Relaxed structures: La2NiSnO6

In La2NiSnO6 at 6 GPa, every Sn atom was replaced by Si or Ti. Each began in the structure of La2NiSnO6, and the atoms and the lattice relaxed at 6 GPa within its symmetry.

La2NiSnO6 (P4/mmm), at 6 GPa, spin-polarized, relaxed in PBEsol (Quantum ESPRESSO):
{"group": "P4/mmm", "cell": {"a": 3.909, "c": 7.894}, "sites": [["La", "2h", 0.5, 0.5, 0.2835], ["Ni", "1b", 0, 0, 0.5], ["O", "2e", 0, 0.5, 0.5], ["O", "2f", 0, 0.5, 0], ["O", "2g", 0, 0, 0.2551], ["Sn", "1a", 0, 0, 0]]}

La2NiSiO6 (P4/mmm), at 6 GPa, spin-polarized, relaxed in PBEsol (Quantum ESPRESSO):
{"group": "P4/mmm", "cell": {"a": 3.704, "c": 7.644}, "sites": [["La", "2h", 0.5, 0.5, 0.2644], ["Ni", "1b", 0, 0, 0.5], ["O", "2e", 0, 0.5, 0.5], ["O", "2f", 0, 0.5, 0], ["O", "2g", 0, 0, 0.2228], ["Si", "1a", 0, 0, 0]]}

La2NiTiO6 (P4/mmm), at 6 GPa, spin-polarized, relaxed in PBEsol (Quantum ESPRESSO):
{"group": "P4/mmm", "cell": {"a": 3.844, "c": 7.575}, "sites": [["La", "2h", 0.5, 0.5, 0.2698], ["Ni", "1b", 0, 0, 0.5], ["O", "2e", 0, 0.5, 0.5], ["O", "2f", 0, 0.5, 0], ["O", "2g", 0, 0, 0.2496], ["Ti", "1a", 0, 0, 0]]}
